Relaxed structures: ScHfPd4Ga2

One point defect at a time was put into ScHfPd4Ga2: Ga vacancy; O interstitial. The perfect cell has 32 atoms. Its lattice was held, and the atoms relaxed.

A neutral Ga vacancy in ScHfPd4Ga2 (P-6m2), 32-atom cell, relaxed in r2SCAN:
{"group": "P3m1", "cell": {"a": 8.544, "c": 8.55}, "sites": [["Ga", "1b", "1/3", "2/3", 0.2471], ["Ga", "3d", 0.333, 0.1665, 0.7583], ["Ga", "3d", 0.3333, 0.1667, 0.2427], ["Hf", "1a", 0, 0, 0.5056], ["Hf", "3d", 0.0028, 0.5014, 0.4999], ["Pd", "1a", 0, 0, 0.1701], ["Pd", "1a", 0, 0, 0.8383], ["Pd", "1c", "2/3", "1/3", 0.336], ["Pd", "1c", "2/3", "1/3", 0.6563], ["Pd", "3d", 0.0002, 0.5001, 0.1647], ["Pd", "3d", 0.005, 0.5025, 0.831], ["Pd", "3d", 0.1665, 0.333, 0.3406], ["Pd", "3d", 0.1687, 0.3373, 0.6615], ["Sc", "1c", "2/3", "1/3", 0.9948], ["Sc", "3d", 0.1695, 0.339, 0.9999]]}

A neutral Ga vacancy in ScHfPd4Ga2 (P-6m2), 32-atom cell, relaxed in PBEsol:
{"group": "P3m1", "cell": {"a": 8.509, "c": 8.466}, "sites": [["Ga", "1c", "2/3", "1/3", 0.247], ["Ga", "3d", 0.1667, 0.3333, 0.7586], ["Ga", "3d", 0.1667, 0.3334, 0.2424], ["Hf", "1a", 0, 0, 0.5058], ["Hf", "3d", 0.5014, 0.0029, 0.5002], ["Pd", "1a", 0, 0, 0.1698], ["Pd", "1a", 0, 0, 0.8384], ["Pd", "1b", "1/3", "2/3", 0.3356], ["Pd", "1b", "1/3", "2/3", 0.6575], ["Pd", "3d", 0.3329, 0.1664, 0.3397], ["Pd", "3d", 0.3379, 0.1689, 0.6619], ["Pd", "3d", 0.5001, 0.0001, 0.1646], ["Pd", "3d", 0.5032, 0.0065, 0.8313], ["Sc", "1b", "1/3", "2/3", 0.9946], ["Sc", "3d", 0.3389, 0.1695, 0.9996]]}

A neutral O interstitial in ScHfPd4Ga2 (P-6m2), 32-atom cell, relaxed in r2SCAN:
{"group": "Amm2", "cell": {"a": 8.55, "b": 8.544, "c": 14.799}, "sites": [["Ga", "4c", 0.1991, 0, 0.3304], ["Ga", "4c", 0.2445, 0, 0.8329], ["Ga", "8f", 0.2526, 0.2447, 0.082], ["Hf", "2b", 0.5, 0, 0.1674], ["Hf", "2b", 0.5, 0, 0.673], ["Hf", "4e", 0.5, 0.2374, 0.409], ["O", "2b", 0.5, 0, 0.3928], ["Pd", "4c", 0.1655, 0, 0.1645], ["Pd", "4c", 0.1666, 0, 0.6668], ["Pd", "4c", 0.3288, 0, 0.5089], ["Pd", "4c", 0.3395, 0, 0.9976], ["Pd", "8f", 0.1682, 0.25, 0.916], ["Pd", "8f", 0.3374, 0.2496, 0.2482], ["Sc", "2a", 0, 0, 0.0004], ["Sc", "2a", 0, 0, 0.5046], ["Sc", "4d", 0, 0.2417, 0.7466]]}

A neutral O interstitial in ScHfPd4Ga2 (P-6m2), 32-atom cell, relaxed in PBEsol:
{"group": "Amm2", "cell": {"a": 8.466, "b": 8.509, "c": 14.738}, "sites": [["Ga", "4c", 0.2023, 0, 0.1691], ["Ga", "4c", 0.244, 0, 0.6671], ["Ga", "8f", 0.2519, 0.2454, 0.4178], ["Hf", "2b", 0.5, 0, 0.3322], ["Hf", "2b", 0.5, 0, 0.8275], ["Hf", "4e", 0.5, 0.2388, 0.0899], ["O", "2b", 0.5, 0, 0.11], ["Pd", "4c", 0.1652, 0, 0.3354], ["Pd", "4c", 0.1668, 0, 0.8335], ["Pd", "4c", 0.3301, 0, 0.9924], ["Pd", "4c", 0.339, 0, 0.5022], ["Pd", "8f", 0.1675, 0.2497, 0.5837], ["Pd", "8f", 0.3366, 0.2495, 0.2516], ["Sc", "2a", 0, 0, 0.4997], ["Sc", "2a", 0, 0, 0.9957], ["Sc", "4d", 0, 0.2424, 0.7532]]}
